Relaxed structures: Ba2Rh

One point defect at a time was put into Ba2Rh: Ba interstitial; O interstitial. The perfect cell has 24 atoms. Its lattice was held, and the atoms relaxed.

Ba2Rh (P42/mnm), relaxed in r2SCAN:
{"group": "P4_2/mnm", "cell": {"a": 7.249, "c": 4.665}, "sites": [["Ba", "4g", 0.1963, 0.1963, 0.5], ["Rh", "2a", 0, 0, 0]]}

Ba2Rh (P42/mnm), relaxed in PBEsol:
{"group": "P4_2/mnm", "cell": {"a": 7.113, "c": 4.549}, "sites": [["Ba", "4g", 0.1979, 0.1979, 0.5], ["Rh", "2a", 0, 0, 0]]}

A neutral Ba interstitial in Ba2Rh (P42/mnm), 24-atom cell, relaxed in r2SCAN:
{"group": "I-4", "cell": {"a": 10.251, "c": 18.659}, "sites": [["Ba", "2a", 0, 0, 0], ["Ba", "8g", 0.0434, 0.2598, 0.1777], ["Ba", "8g", 0.0474, 0.2473, 0.439], ["Ba", "8g", 0.0679, 0.227, 0.6951], ["Ba", "8g", 0.07, 0.3093, 0.9235], ["Rh", "8g", 0.2095, 0.7594, 0.9445], ["Rh", "8g", 0.2144, 0.2339, 0.3109]]}

A neutral Ba interstitial in Ba2Rh (P42/mnm), 24-atom cell, relaxed in PBEsol:
{"group": "I-4", "cell": {"a": 10.06, "c": 18.195}, "sites": [["Ba", "2a", 0, 0, 0], ["Ba", "8g", 0.0389, 0.2617, 0.1761], ["Ba", "8g", 0.0457, 0.2474, 0.4411], ["Ba", "8g", 0.0676, 0.3091, 0.9205], ["Ba", "8g", 0.0716, 0.2233, 0.6945], ["Rh", "8g", 0.2126, 0.23, 0.3098], ["Rh", "8g", 0.2147, 0.7658, 0.9458]]}

A neutral O interstitial in Ba2Rh (P42/mnm), 24-atom cell, relaxed in r2SCAN:
{"group": "I-4", "cell": {"a": 10.251, "c": 18.659}, "sites": [["Ba", "8g", 0.0463, 0.2596, 0.6812], ["Ba", "8g", 0.0469, 0.2217, 0.9464], ["Ba", "8g", 0.0528, 0.2471, 0.4342], ["Ba", "8g", 0.063, 0.244, 0.1943], ["O", "2a", 0, 0, 0], ["Rh", "8g", 0.227, 0.7723, 0.4345], ["Rh", "8g", 0.2354, 0.7536, 0.1896]]}

A neutral O interstitial in Ba2Rh (P42/mnm), 24-atom cell, relaxed in PBEsol:
{"group": "I-4", "cell": {"a": 10.06, "c": 18.195}, "sites": [["Ba", "8g", 0.0439, 0.2586, 0.6822], ["Ba", "8g", 0.0454, 0.2249, 0.9467], ["Ba", "8g", 0.0526, 0.2473, 0.4344], ["Ba", "8g", 0.0613, 0.245, 0.1931], ["O", "2a", 0, 0, 0], ["Rh", "8g", 0.2274, 0.7706, 0.4344], ["Rh", "8g", 0.237, 0.7538, 0.1891]]}
